Mg2SnSiN4 (Aem2)

Mg2SnSiN4 was derived from Mg2SnSiN4 (I-4; itself made from MgSiN2 by substitution) by rearranging the Mg and Sn atoms into a pattern of space group Aem2.

Method
We optimised the atoms and lattice with plane-wave PBEsol in VASP, keeping the symmetry. We then ran the hybrid HSE06@PBE (GPAW) on the result. For comparison we relaxed it with the machine-learned potential PET-OMat-S+D3(BJ).

Computing times, on virtual CPUs of a shared server
Method | k-points | One run
PBEsol (VASP) | 5×5×4 | not given
LAK (VASP) | 5×5×4 | not given
HSE06@PBE (GPAW) | 3×3×2 | 4.8 min on 4 CPUs
PET-OMat-S+D3(BJ) | n/a | under 1 s on 1 CPU
One run is the wall time to compute the 16-atom cell from scratch, at fixed geometry with those k-points, plus any analysis of its bands, orbitals and charges, which differs between methods.

Structure
data_Mg2SnSiN4
_symmetry_space_group_name_H-M 'Aem2'
_symmetry_Int_Tables_number 39
_cell_length_a 6.682
_cell_length_b 6.65
_cell_length_c 8.827
_cell_angle_alpha 90
_cell_angle_beta 90
_cell_angle_gamma 90
loop_
_atom_site_label
_atom_site_fract_x
_atom_site_fract_y
_atom_site_fract_z
N1 0.2479 0.0301 0.3625
N2 0.0218 0.25 0.1397
N3 0.4599 0.25 0.1352
Mg1 0.5 0 0.0035
Sn1 0 0 0.4963
Mg2 0.7263 0.25 0.2503
Si1 0.256 0.25 0.2499

Properties
Band gap (eV): PBEsol gives 1.45, HSE06@PBE gives 2.76
Formation energy (eV/atom): PBEsol gives −0.817, PET-OMat-S+D3(BJ) gives −0.860
Volume per atom (Å³): PBEsol gives 12.26, PET-OMat-S+D3(BJ) gives 12.25
Bulk modulus (GPa): PET-OMat-S+D3(BJ) gives 143
Harmonic-mean electron mass (m_e): PBEsol gives 0.242

In PBEsol the gap is direct in this ordered cell; the valence edge is mainly N p; the conduction edge is mainly N s and Sn s.

Stability
At 0 K, PET-OMat-S+D3(BJ) finds no imaginary vibration at the zone centre. In PBEsol another ordering, of space group I-4, lies 41 meV/atom lower.